Relaxed structures: Ta2Sn3Se10

In Ta2Sn3Se10, every Se atom was replaced by S or Te. Each began in the structure of Ta2Sn3Se10, and the atoms and the lattice relaxed within its symmetry.

Ta2Sn3Se10 (P-3m1), relaxed in rev-vdW-DF2 (VASP):
{"group": "P-3m1", "cell": {"a": 3.709, "c": 30.86}, "sites": [["Se", "2d", "1/3", "2/3", 0.1563], ["Se", "2d", "1/3", "2/3", 0.3519], ["Se", "2d", "1/3", "2/3", 0.5535], ["Se", "2d", "1/3", "2/3", 0.7493], ["Se", "2d", "1/3", "2/3", 0.9508], ["Sn", "1b", 0, 0, 0.5], ["Sn", "2c", 0, 0, 0.1027], ["Ta", "2c", 0, 0, 0.3013]]}

Ta2Sn3S10 (P-3m1), relaxed in rev-vdW-DF2 (VASP):
{"group": "P-3m1", "cell": {"a": 3.553, "c": 29.356}, "sites": [["S", "2d", "1/3", "2/3", 0.1551], ["S", "2d", "1/3", "2/3", 0.3509], ["S", "2d", "1/3", "2/3", 0.5521], ["S", "2d", "1/3", "2/3", 0.7481], ["S", "2d", "1/3", "2/3", 0.9492], ["Sn", "1b", 0, 0, 0.5], ["Sn", "2c", 0, 0, 0.1029], ["Ta", "2c", 0, 0, 0.3014]]}

Ta2Sn3Te10 (P-3m1), relaxed in rev-vdW-DF2 (VASP):
{"group": "P-3m1", "cell": {"a": 3.922, "c": 33.664}, "sites": [["Sn", "1b", 0, 0, 0.5], ["Sn", "2c", 0, 0, 0.0992], ["Ta", "2c", 0, 0, 0.2993], ["Te", "2d", "1/3", "2/3", 0.1557], ["Te", "2d", "1/3", "2/3", 0.3506], ["Te", "2d", "1/3", "2/3", 0.5558], ["Te", "2d", "1/3", "2/3", 0.7519], ["Te", "2d", "1/3", "2/3", 0.9585]]}

Ta2Sn3S10 (P-3m1), held on the lattice of Ta2Sn3Se10, relaxed in r2SCAN+D3(BJ) (VASP):
{"group": "P-3m1", "cell": {"a": 3.697, "c": 31.123}, "sites": [["S", "2d", "1/3", "2/3", 0.1687], ["S", "2d", "1/3", "2/3", 0.3555], ["S", "2d", "1/3", "2/3", 0.5467], ["S", "2d", "1/3", "2/3", 0.7327], ["S", "2d", "1/3", "2/3", 0.9247], ["Sn", "1b", 0, 0, 0.5], ["Sn", "2c", 0, 0, 0.122], ["Ta", "2c", 0, 0, 0.3114]]}

Ta2Sn3S10 (P-3m1), held on the lattice of Ta2Sn3Se10, relaxed in rev-vdW-DF2 (VASP):
{"group": "P-3m1", "cell": {"a": 3.709, "c": 30.86}, "sites": [["S", "2d", "1/3", "2/3", 0.1711], ["S", "2d", "1/3", "2/3", 0.3564], ["S", "2d", "1/3", "2/3", 0.548], ["S", "2d", "1/3", "2/3", 0.7332], ["S", "2d", "1/3", "2/3", 0.9249], ["Sn", "1b", 0, 0, 0.5], ["Sn", "2c", 0, 0, 0.123], ["Ta", "2c", 0, 0, 0.3116]]}
